Nb2SSe3 (P3m1)

This crystal was built from W2SSe3 (P3m1; itself made from WSe2 by substitution) by replacing W by Nb.

VASP relaxed the cell in PBE+D3(BJ), with PBE PAW potentials (S, Se, Nb_sv), a 450 eV cutoff, Gaussian smearing of 0.1 eV.

Computing times, on virtual CPUs of a shared server
Method | k-points | One run
PBE+D3(BJ) (VASP) | 14×14×3 | not given
r2SCAN (GPAW) | 14×14×3 | 2.2 min on 6 CPUs
One run is the wall time to compute the 6-atom cell from scratch, at fixed geometry with those k-points, plus any analysis of its bands, orbitals and charges, which differs between methods.

The density of states is a broadened average over interpolated bands, and can be 20% or more from the value at the Fermi level itself. The formation energy's elemental references include the S8 molecule.

{"space_group": "P3m1 (No. 156)", "abc_angstrom": [3.393, 3.393, 12.403], "angles": [90, 90, 120], "sites": [["S", "1b", 0.3333, 0.6667, 0.1202], ["Se", "1a", 0, 0, 0.8896], ["Se", "1b", 0.3333, 0.6667, 0.3796], ["Se", "1a", 0, 0, 0.6166], ["Nb", "1b", 0.3333, 0.6667, 0.7531], ["Nb", "1a", 0, 0, 0.2409]]}

Formation energy (eV/atom): PBE+D3(BJ) gives −0.924
Volume per atom (Å³): PBE+D3(BJ) gives 20.61
Density of states at E_F (states/eV per atom): PBE+D3(BJ) gives 0.91

It has no band gap in PBE+D3(BJ), and the states at the Fermi level are mainly Nb d. The tight-binding model GFN1-xTB disagrees on the density of states at E_F, giving 1.51 states/eV per atom.